Relaxed structures from a DFT study of interstitial Zn in Ga2O3 (R-3c)

They can include metastable forms and reference structures, such as a clean host or a free molecule. Learned potentials proposed many of the starting structures, and made any amorphous part.

A periodic cell (Ga32O48Zn, charge +2), relaxed in r2SCAN:
81
Lattice="-4.9855 -8.6352 0 -9.971 0 0 -4.9855 -2.8784 -8.9624" pbc="T T T"
Ga -14.963 -8.635 -8.686
Ga -12.455 -4.292 -8.687
Ga -7.499 -4.291 -8.686
Ga -9.977 -8.614 -8.472
O -14.151 -7.049 -7.944
O -6.531 -5.784 -7.942
O -14.232 -4.377 -7.941
O -8.975 -10.057 -7.788
O -13.984 -10.05 -7.829
O -11.726 -8.763 -7.787
O -16.673 -8.743 -7.811
O -9.229 -7.026 -7.784
O -11.503 -5.718 -7.811
O -9.212 -4.429 -7.827
O -6.739 -2.753 -7.812
O -11.721 -2.735 -7.828
Ga -12.458 -7.177 -7.015
Ga -7.487 -7.188 -7.012
Ga -9.979 -2.859 -7.023
Ga -4.999 -2.847 -7.014
Ga -14.959 -5.738 -6.816
Ga -17.457 -10.071 -6.406
Ga -12.481 -10.051 -6.408
Ga -9.965 -5.732 -6.404
O -15.734 -10.214 -5.591
O -10.735 -10.204 -5.588
O -13.234 -8.46 -5.576
O -8.23 -8.485 -5.587
O -15.866 -7.159 -5.638
O -10.972 -7.17 -5.588
O -8.208 -5.88 -5.573
O -13.287 -5.817 -5.634
O -5.768 -4.251 -5.633
O -10.705 -4.173 -5.59
O -13.474 -2.885 -5.575
O -8.48 -2.835 -5.59
Ga -14.969 -8.681 -4.794
Ga -9.98 -8.619 -4.772
Ga -12.416 -4.28 -4.791
Ga -7.535 -4.264 -4.79
Zn -5.002 -5.743 -4.475
Ga -12.422 -7.217 -4.158
Ga -7.544 -7.208 -4.156
Ga -9.978 -2.859 -4.176
Ga -4.985 -2.803 -4.159
O -11.475 -8.644 -3.357
O -6.481 -8.597 -3.375
O -9.252 -7.306 -3.355
O -11.746 -5.603 -3.373
O -8.985 -4.308 -3.36
O -11.728 -2.995 -3.361
O -6.72 -3.02 -3.372
O -9.22 -1.275 -3.359
O -4.223 -1.267 -3.355
O -14.188 -7.227 -3.314
O -6.674 -5.666 -3.312
O -4.088 -4.325 -3.313
Ga -9.99 -5.744 -2.54
Ga -7.473 -1.429 -2.54
Ga -2.499 -1.409 -2.539
Ga -4.991 -5.738 -2.134
Ga -14.956 -8.627 -1.934
Ga -9.977 -8.618 -1.923
Ga -12.466 -4.289 -1.937
Ga -7.497 -4.302 -1.934
O -10.726 -4.452 -1.162
O -8.229 -2.715 -1.161
O -10.98 -1.419 -1.161
O -13.216 -8.725 -1.136
O -8.234 -8.744 -1.119
O -10.741 -7.05 -1.118
O -8.451 -5.76 -1.136
O -3.281 -2.736 -1.135
O -5.97 -1.429 -1.117
O -5.723 -7.099 -1.007
O -13.421 -5.693 -1.005
O -5.802 -4.427 -1.007
Ga -9.98 -2.862 -0.478
Ga -12.455 -7.187 -0.261
Ga -7.499 -7.187 -0.262
Ga -4.989 -2.843 -0.259

A periodic cell (Ga76O114Zn, charge +2), relaxed in r2SCAN:
191
Lattice="7.4783 10.0743 4.4812 12.4638 -1.4392 -4.4812 -4.9855 11.5135 -4.4812" pbc="T T T"
O 8.482 11.527 -7.857
O 8.239 8.513 -7.842
O 5.75 10.212 -7.847
Ga 7.479 10.073 -7.014
Ga 9.974 14.392 -6.626
Ga 7.485 7.203 -6.425
Ga 4.983 11.51 -6.422
Ga 9.969 11.483 -6.414
O 9.227 4.443 -5.595
O 6.508 5.756 -5.6
O 11.476 5.775 -5.606
O 4.248 7.072 -5.609
O 9.216 7.064 -5.603
O 1.737 8.772 -5.592
O 6.723 8.765 -5.6
O 11.707 8.769 -5.608
O 4.002 10.077 -5.599
O 8.987 10.063 -5.607
O 1.733 11.39 -5.6
O 6.727 11.384 -5.61
O 11.705 11.399 -5.608
O 4.231 13.086 -5.598
O 6.514 14.386 -5.607
O 9.234 13.031 -5.507
O 11.519 14.433 -5.505
O 9.164 15.709 -5.505
Ga 7.487 4.312 -4.78
Ga 12.41 4.353 -4.796
Ga -0.001 8.644 -4.78
Ga 4.988 8.641 -4.776
Ga 9.972 8.627 -4.777
Ga 2.502 12.949 -4.779
Ga 7.457 12.939 -4.752
Ga 12.487 12.938 -4.753
Ga 9.973 17.296 -4.751
Ga 12.405 1.408 -4.165
Ga 5.009 5.767 -4.209
Ga 9.96 5.762 -4.184
Ga -2.493 10.061 -4.184
Ga 2.494 10.082 -4.185
Ga 7.475 10.066 -4.185
Ga 12.466 10.064 -4.184
Ga 4.978 14.395 -4.183
Ga 12.473 18.715 -4.183
Ga 9.973 14.392 -3.991
O 3.231 5.678 -3.456
O 8.461 -0.002 -3.359
O 10.707 1.311 -3.355
O 8.231 3.009 -3.356
O 5.951 4.321 -3.355
O 10.966 4.307 -3.366
O 8.232 5.623 -3.365
O 13.223 5.6 -3.374
O 0.759 7.309 -3.355
O 5.736 7.324 -3.351
O 10.732 7.318 -3.361
O -1.507 8.634 -3.364
O 3.478 8.645 -3.355
O 8.463 8.631 -3.363
O 13.448 8.623 -3.367
O 0.758 9.941 -3.356
O 5.74 9.944 -3.361
O 10.728 9.935 -3.369
O 3.247 11.646 -3.36
O 8.216 11.634 -3.353
O 13.225 11.633 -3.363
O -1.734 11.659 -3.366
O 0.989 12.936 -3.357
O 5.957 12.952 -3.363
O 13.237 14.249 -3.352
O 3.239 14.266 -3.367
O 5.736 15.964 -3.368
O 15.715 15.965 -3.361
O 8.462 17.288 -3.351
O 13.453 17.274 -3.368
O 10.733 18.588 -3.361
O 13.273 2.948 -3.321
O 10.964 12.933 -3.329
O -1.712 14.338 -3.321
O 8.215 14.259 -3.328
O 10.738 15.98 -3.327
Ga 5.011 2.86 -2.549
Ga 9.965 2.879 -2.526
Ga -2.495 7.195 -2.54
Ga 2.494 7.226 -2.549
Ga 7.481 7.199 -2.54
Ga 12.463 7.195 -2.533
Ga 0.006 11.508 -2.528
Ga 4.978 11.507 -2.537
Ga 9.959 11.483 -2.545
Ga 14.965 11.509 -2.535
Ga 2.496 15.833 -2.533
Ga 12.497 15.834 -2.544
Ga 7.46 15.854 -2.543
Ga 9.969 20.156 -2.535
Ga 2.496 4.318 -2.337
Ga 7.488 4.319 -1.957
Ga -0.003 8.642 -1.956
Ga 4.987 -0.002 -1.946
Ga 12.44 4.332 -1.931
Ga 4.986 8.636 -1.947
Ga 9.975 8.626 -1.945
Ga 14.955 8.637 -1.943
Ga 7.447 12.947 -1.937
Ga 12.482 12.925 -1.938
Ga 17.448 12.95 -1.945
Ga 2.498 12.953 -1.943
Ga 0.027 17.285 -1.931
Ga 4.98 17.27 -1.944
Ga 9.983 17.299 -1.935
O 1.591 2.892 -1.16
O 4.177 4.246 -1.159
O 1.713 5.81 -1.157
O 9.205 12.801 -1.154
O 11.729 14.521 -1.153
O 8.979 15.847 -1.152
O 4.23 1.594 -1.104
O 6.484 2.891 -1.115
O -0.732 4.175 -1.104
O 9.221 4.187 -1.126
O 6.742 5.883 -1.125
O 11.703 5.893 -1.126
O 16.682 5.876 -1.125
O 3.983 7.181 -1.106
O 8.99 7.195 -1.122
O 13.975 7.19 -1.129
O 1.735 8.487 -1.115
O 6.715 8.496 -1.115
O 11.709 8.502 -1.119
O 16.696 8.5 -1.118
O 4.225 10.197 -1.12
O 9.21 10.194 -1.119
O 14.205 10.202 -1.119
O 1.509 11.514 -1.118
O 6.49 11.509 -1.113
O 11.48 11.492 -1.128
O 16.476 11.511 -1.118
O 4.228 12.819 -1.119
O 14.207 12.816 -1.112
O 1.734 14.525 -1.129
O 6.707 14.532 -1.127
O 4.005 15.832 -1.118
O 1.749 17.142 -1.125
O 6.719 17.146 -1.118
O 4.231 18.839 -1.122
O 6.494 20.159 -1.114
Ga 9.97 14.389 -0.491
Ga 2.492 1.373 -0.315
Ga 5.042 5.786 -0.315
Ga 9.968 5.761 -0.294
Ga 2.493 10.086 -0.296
Ga 7.47 10.068 -0.3
Ga 12.469 10.066 -0.295
Ga 17.439 10.065 -0.296
Ga 4.978 14.391 -0.294
Ga 2.501 18.712 -0.294
Zn 2.488 4.315 0
Ga 5.039 2.846 0.316
Ga 7.488 7.201 0.296
Ga 12.462 7.201 0.297
Ga 2.498 7.258 0.315
Ga 4.979 11.513 0.295
Ga 9.97 11.487 0.271
Ga 14.963 11.507 0.297
Ga 2.503 15.832 0.297
Ga 7.457 15.842 0.273
O 10.78 13.073 1.024
O 8.427 14.35 1.026
O 5.72 4.461 1.107
O 8.453 5.757 1.12
O 5.726 7.06 1.116
O 10.725 7.065 1.12
O 3.262 8.78 1.125
O 8.232 8.768 1.116
O 13.221 8.766 1.121
O 5.97 10.079 1.125
O 10.954 10.078 1.13
O 3.249 11.382 1.122
O 8.247 11.395 1.125
O 13.227 11.374 1.127
O 5.733 13.081 1.128
O 3.475 14.39 1.121
O 5.746 15.696 1.131
O 3.398 5.739 1.159
Ga 9.973 8.63 1.942
Ga 7.454 12.938 1.934
Ga 4.992 8.643 1.954
Ga 7.476 10.068 2.524
O 6.496 8.632 3.356
O 9.204 9.928 3.356
O 6.738 11.648 3.367

A periodic cell (Ga32O48Zn, charge +2), relaxed in HSE06:
81
Lattice="-4.9855 -8.6352 0 -9.971 0 0 -4.9855 -2.8784 -8.9624" pbc="T T T"
Ga -14.966 -8.636 -8.682
Ga -12.453 -4.293 -8.683
Ga -7.497 -4.288 -8.681
Ga -9.976 -8.617 -8.456
O -14.154 -7.049 -7.944
O -6.529 -5.783 -7.943
O -14.229 -4.381 -7.942
O -8.978 -10.061 -7.782
O -13.982 -10.05 -7.83
O -11.726 -8.76 -7.782
O -16.679 -8.741 -7.815
O -9.226 -7.028 -7.782
O -11.503 -5.725 -7.816
O -9.213 -4.432 -7.83
O -11.721 -2.733 -7.829
O -6.734 -2.747 -7.815
Ga -12.463 -7.173 -7.007
Ga -7.482 -7.186 -7.006
Ga -9.978 -2.861 -7.028
Ga -4.999 -2.857 -7.007
Ga -14.96 -5.737 -6.815
Ga -17.457 -10.067 -6.401
Ga -12.479 -10.053 -6.402
Ga -9.968 -5.735 -6.402
O -15.731 -10.213 -5.594
O -10.732 -10.204 -5.585
O -13.233 -8.465 -5.572
O -8.23 -8.482 -5.583
O -15.863 -7.157 -5.636
O -10.973 -7.173 -5.583
O -8.215 -5.879 -5.573
O -13.287 -5.812 -5.634
O -5.771 -4.254 -5.631
O -10.709 -4.173 -5.594
O -13.471 -2.879 -5.571
O -8.481 -2.84 -5.593
Ga -14.971 -8.676 -4.795
Ga -9.979 -8.62 -4.769
Ga -12.419 -4.28 -4.794
Ga -7.532 -4.266 -4.792
Zn -4.998 -5.742 -4.474
Ga -12.426 -7.212 -4.154
Ga -7.54 -7.201 -4.152
Ga -9.979 -2.862 -4.178
Ga -4.984 -2.804 -4.153
O -11.477 -8.64 -3.355
O -6.485 -8.599 -3.376
O -9.248 -7.308 -3.353
O -11.74 -5.6 -3.375
O -8.984 -4.307 -3.363
O -11.726 -2.998 -3.362
O -6.722 -3.016 -3.375
O -9.224 -1.276 -3.364
O -4.224 -1.268 -3.353
O -14.185 -7.224 -3.314
O -6.669 -5.667 -3.313
O -4.092 -4.323 -3.314
Ga -9.987 -5.744 -2.545
Ga -7.477 -1.428 -2.546
Ga -2.499 -1.411 -2.545
Ga -4.99 -5.74 -2.133
Ga -14.955 -8.621 -1.942
Ga -9.978 -8.618 -1.92
Ga -12.473 -4.292 -1.942
Ga -7.491 -4.306 -1.941
O -10.729 -4.451 -1.166
O -8.228 -2.72 -1.165
O -10.977 -1.417 -1.165
O -13.22 -8.731 -1.133
O -8.234 -8.746 -1.119
O -10.741 -7.047 -1.117
O -8.453 -5.754 -1.131
O -3.275 -2.737 -1.131
O -5.974 -1.429 -1.117
O -5.724 -7.097 -1.007
O -13.423 -5.695 -1.003
O -5.799 -4.431 -1.004
Ga -9.979 -2.862 -0.493
Ga -12.457 -7.191 -0.265
Ga -7.501 -7.185 -0.266
Ga -4.989 -2.843 -0.265

A periodic cell (Ga32O48Zn, charge +1, net moment 1 μB), relaxed in HSE06:
81
Lattice="-4.9855 -8.6352 0 -9.971 0 0 -4.9855 -2.8784 -8.9624" pbc="T T T"
Ga -14.967 -8.636 -8.681
Ga -12.453 -4.294 -8.681
Ga -7.498 -4.287 -8.681
Ga -9.977 -8.616 -8.45
O -14.158 -7.05 -7.942
O -6.532 -5.782 -7.944
O -14.228 -4.382 -7.94
O -13.984 -10.051 -7.833
O -8.979 -10.063 -7.784
O -11.728 -8.758 -7.782
O -16.68 -8.741 -7.815
O -9.226 -7.028 -7.781
O -11.503 -5.726 -7.818
O -9.213 -4.43 -7.83
O -11.721 -2.734 -7.83
O -6.736 -2.748 -7.816
Ga -12.464 -7.173 -7.006
Ga -7.483 -7.186 -7.006
Ga -9.978 -2.861 -7.03
Ga -5 -2.856 -7.007
Ga -14.963 -5.738 -6.82
Ga -17.457 -10.067 -6.401
Ga -12.479 -10.052 -6.401
Ga -9.968 -5.736 -6.401
O -15.731 -10.213 -5.597
O -10.732 -10.203 -5.585
O -13.233 -8.467 -5.574
O -8.231 -8.483 -5.584
O -15.863 -7.159 -5.636
O -10.97 -7.172 -5.582
O -8.217 -5.879 -5.574
O -13.283 -5.812 -5.636
O -5.773 -4.253 -5.638
O -10.709 -4.172 -5.596
O -13.468 -2.877 -5.57
O -8.48 -2.839 -5.594
Ga -14.971 -8.678 -4.797
Ga -9.979 -8.619 -4.77
Ga -12.417 -4.278 -4.794
Ga -7.532 -4.266 -4.795
Zn -4.995 -5.741 -4.474
Ga -12.424 -7.213 -4.153
Ga -7.54 -7.202 -4.152
Ga -9.978 -2.861 -4.177
Ga -4.985 -2.803 -4.152
O -11.476 -8.64 -3.354
O -6.488 -8.602 -3.378
O -9.248 -7.308 -3.351
O -11.739 -5.6 -3.373
O -8.986 -4.307 -3.365
O -11.725 -2.996 -3.363
O -6.723 -3.013 -3.374
O -9.224 -1.276 -3.363
O -4.225 -1.266 -3.351
O -14.183 -7.225 -3.309
O -6.674 -5.668 -3.311
O -4.092 -4.321 -3.313
Ga -9.987 -5.744 -2.546
Ga -7.477 -1.428 -2.547
Ga -2.498 -1.411 -2.547
Ga -4.989 -5.741 -2.127
Ga -14.956 -8.622 -1.941
Ga -9.978 -8.618 -1.918
Ga -12.471 -4.292 -1.941
Ga -7.491 -4.306 -1.941
O -10.729 -4.451 -1.166
O -8.227 -2.721 -1.166
O -10.976 -1.416 -1.163
O -13.219 -8.731 -1.132
O -8.234 -8.745 -1.117
O -10.742 -7.049 -1.117
O -8.452 -5.753 -1.129
O -3.276 -2.738 -1.132
O -5.971 -1.428 -1.114
O -5.726 -7.097 -1.007
O -13.422 -5.697 -1.003
O -5.796 -4.429 -1.006
Ga -9.978 -2.863 -0.498
Ga -12.457 -7.192 -0.266
Ga -7.502 -7.185 -0.267
Ga -4.988 -2.843 -0.266

A periodic cell (Ga32O48Zn, charge +2), relaxed in DD-RSH-CAM:
81
Lattice="-4.9855 -8.6352 0 -9.971 0 0 -4.9855 -2.8784 -8.9624" pbc="T T T"
Ga -14.966 -8.635 -8.685
Ga -12.454 -4.293 -8.686
Ga -7.499 -4.289 -8.686
Ga -9.976 -8.616 -8.456
O -14.159 -7.051 -7.935
O -6.529 -5.777 -7.936
O -14.226 -4.383 -7.933
O -13.981 -10.051 -7.833
O -8.98 -10.058 -7.781
O -11.723 -8.758 -7.78
O -16.68 -8.738 -7.816
O -9.226 -7.032 -7.78
O -11.504 -5.727 -7.818
O -9.216 -4.432 -7.833
O -11.721 -2.731 -7.832
O -6.732 -2.748 -7.816
Ga -12.463 -7.175 -7.003
Ga -7.483 -7.184 -7.002
Ga -9.978 -2.861 -7.028
Ga -4.998 -2.855 -7.003
Ga -14.96 -5.737 -6.823
Ga -17.459 -10.067 -6.408
Ga -12.477 -10.051 -6.409
Ga -9.968 -5.738 -6.408
O -15.733 -10.212 -5.598
O -10.732 -10.206 -5.581
O -13.234 -8.466 -5.571
O -8.229 -8.481 -5.58
O -15.861 -7.151 -5.631
O -10.974 -7.172 -5.58
O -8.215 -5.878 -5.571
O -13.293 -5.814 -5.63
O -5.765 -4.26 -5.629
O -10.709 -4.174 -5.598
O -13.47 -2.879 -5.57
O -8.479 -2.839 -5.597
Ga -14.973 -8.678 -4.795
Ga -9.979 -8.619 -4.761
Ga -12.415 -4.28 -4.794
Ga -7.532 -4.263 -4.793
Zn -4.996 -5.742 -4.474
Ga -12.425 -7.215 -4.154
Ga -7.543 -7.201 -4.153
Ga -9.978 -2.861 -4.187
Ga -4.983 -2.803 -4.153
O -11.477 -8.64 -3.351
O -6.486 -8.599 -3.378
O -11.74 -5.601 -3.377
O -8.981 -4.307 -3.367
O -11.727 -2.998 -3.366
O -6.722 -3.014 -3.376
O -9.225 -1.274 -3.367
O -9.248 -7.306 -3.349
O -14.19 -7.219 -3.317
O -6.663 -5.666 -3.317
O -4.094 -4.33 -3.318
O -4.224 -1.268 -3.349
Ga -9.988 -5.741 -2.539
Ga -7.479 -1.429 -2.54
Ga -2.497 -1.412 -2.539
Ga -4.991 -5.74 -2.125
Ga -14.957 -8.623 -1.946
Ga -9.978 -8.619 -1.92
Ga -12.471 -4.293 -1.946
Ga -7.491 -4.305 -1.945
O -10.728 -4.447 -1.168
O -8.232 -2.721 -1.168
O -10.975 -1.42 -1.167
O -13.223 -8.73 -1.131
O -8.234 -8.747 -1.115
O -10.739 -7.047 -1.115
O -8.452 -5.752 -1.13
O -3.275 -2.74 -1.131
O -5.975 -1.428 -1.114
O -5.728 -7.095 -1.015
O -13.424 -5.701 -1.012
O -5.794 -4.429 -1.012
Ga -9.979 -2.863 -0.493
Ga -12.456 -7.19 -0.261
Ga -7.5 -7.185 -0.262
Ga -4.989 -2.844 -0.261

A periodic cell (Ga32O48Zn, charge +1, net moment 1 μB), relaxed in DD-RSH-CAM:
81
Lattice="-4.9855 -8.6352 0 -9.971 0 0 -4.9855 -2.8784 -8.9624" pbc="T T T"
Ga -14.967 -8.636 -8.685
Ga -12.453 -4.294 -8.685
Ga -7.499 -4.288 -8.685
Ga -9.977 -8.616 -8.454
O -14.162 -7.049 -7.937
O -6.529 -5.778 -7.94
O -14.226 -4.385 -7.935
O -13.983 -10.051 -7.835
O -8.98 -10.062 -7.783
O -11.726 -8.758 -7.78
O -16.682 -8.738 -7.817
O -9.226 -7.029 -7.78
O -11.504 -5.728 -7.82
O -9.215 -4.431 -7.832
O -11.721 -2.732 -7.832
O -6.733 -2.747 -7.818
Ga -12.466 -7.175 -7.001
Ga -7.484 -7.184 -7.001
Ga -9.978 -2.861 -7.026
Ga -4.997 -2.857 -7.001
Ga -14.963 -5.738 -6.822
Ga -17.457 -10.066 -6.406
Ga -12.478 -10.053 -6.407
Ga -9.97 -5.737 -6.406
O -15.73 -10.212 -5.598
O -10.731 -10.204 -5.584
O -13.233 -8.469 -5.573
O -8.23 -8.482 -5.583
O -15.86 -7.153 -5.632
O -10.971 -7.173 -5.581
O -8.219 -5.878 -5.573
O -13.29 -5.813 -5.632
O -5.768 -4.259 -5.634
O -10.71 -4.172 -5.597
O -13.466 -2.876 -5.569
O -8.479 -2.841 -5.595
Ga -14.971 -8.677 -4.793
Ga -9.978 -8.619 -4.764
Ga -12.417 -4.279 -4.79
Ga -7.531 -4.266 -4.791
Zn -4.995 -5.741 -4.474
Ga -12.425 -7.212 -4.157
Ga -7.54 -7.201 -4.156
Ga -9.978 -2.861 -4.184
Ga -4.985 -2.803 -4.156
O -11.477 -8.638 -3.353
O -6.49 -8.603 -3.379
O -11.736 -5.602 -3.374
O -8.985 -4.307 -3.366
O -11.725 -2.997 -3.363
O -6.723 -3.01 -3.375
O -9.225 -1.275 -3.364
O -9.246 -7.307 -3.349
O -14.187 -7.219 -3.312
O -6.667 -5.667 -3.315
O -4.095 -4.327 -3.316
O -4.226 -1.268 -3.35
Ga -9.985 -5.742 -2.541
Ga -7.478 -1.426 -2.542
Ga -2.499 -1.413 -2.541
Ga -4.989 -5.741 -2.126
Ga -14.958 -8.622 -1.946
Ga -9.978 -8.619 -1.921
Ga -12.471 -4.295 -1.946
Ga -7.489 -4.305 -1.946
O -10.729 -4.45 -1.168
O -8.229 -2.721 -1.168
O -10.975 -1.417 -1.165
O -13.222 -8.732 -1.13
O -8.234 -8.747 -1.116
O -10.74 -7.048 -1.116
O -8.451 -5.751 -1.127
O -3.273 -2.741 -1.13
O -5.972 -1.428 -1.113
O -5.728 -7.093 -1.012
O -13.425 -5.701 -1.007
O -5.792 -4.43 -1.01
Ga -9.978 -2.863 -0.494
Ga -12.456 -7.192 -0.262
Ga -7.501 -7.185 -0.262
Ga -4.988 -2.843 -0.262
